Hexagonal MoBiI from first principles

This crystal was built from MoAsCl (P-6m2; itself made from MoS2 by substitution) by replacing Cl by I, then replacing As by Bi.

How was it computed?
We optimised the atoms and lattice with plane-wave rev-vdW-DF2 in VASP, keeping the symmetry.

Computing times, on virtual CPUs of a shared server
Method | k-points | One run
rev-vdW-DF2 (VASP) | 13×13×3 | 2.2 min on 4 CPUs
r2SCAN (VASP) | 13×13×3 | 10 min on 1 CPU
One run is the wall time to compute the 6-atom cell from scratch, at fixed geometry with those k-points, plus any analysis of its bands, orbitals and charges, which differs between methods.

A machine-learned potential finds that this structure, once disturbed, distorts and gains at least 244 meV per atom. The density of states is a broadened average over interpolated bands, and can be 20% or more from the value at the Fermi level itself. The formation energy's elemental references include the I2 molecule.

Where are the atoms?
data_MoBiI
_symmetry_space_group_name_H-M 'P-6m2'
_symmetry_Int_Tables_number 187
_cell_length_a 3.444
_cell_length_b 3.444
_cell_length_c 15.021
_cell_angle_alpha 90
_cell_angle_beta 90
_cell_angle_gamma 120
loop_
_atom_site_label
_atom_site_fract_x
_atom_site_fract_y
_atom_site_fract_z
I1 0.3333 0.6667 0.1329
Bi1 0.6667 0.3333 0.361
Mo1 0.6667 0.3333 0
Mo2 0.3333 0.6667 0.5

What does the calculation predict?
Method | Formation energy (eV/atom) | Volume per atom (Å³) | Density of states at E_F (states/eV per atom)
rev-vdW-DF2 | 0.282 | 25.72 | 1.19

It has no band gap in rev-vdW-DF2, and the states at the Fermi level are mainly Mo d.

What is known of its stability?
In rev-vdW-DF2 it is unstable against its elements.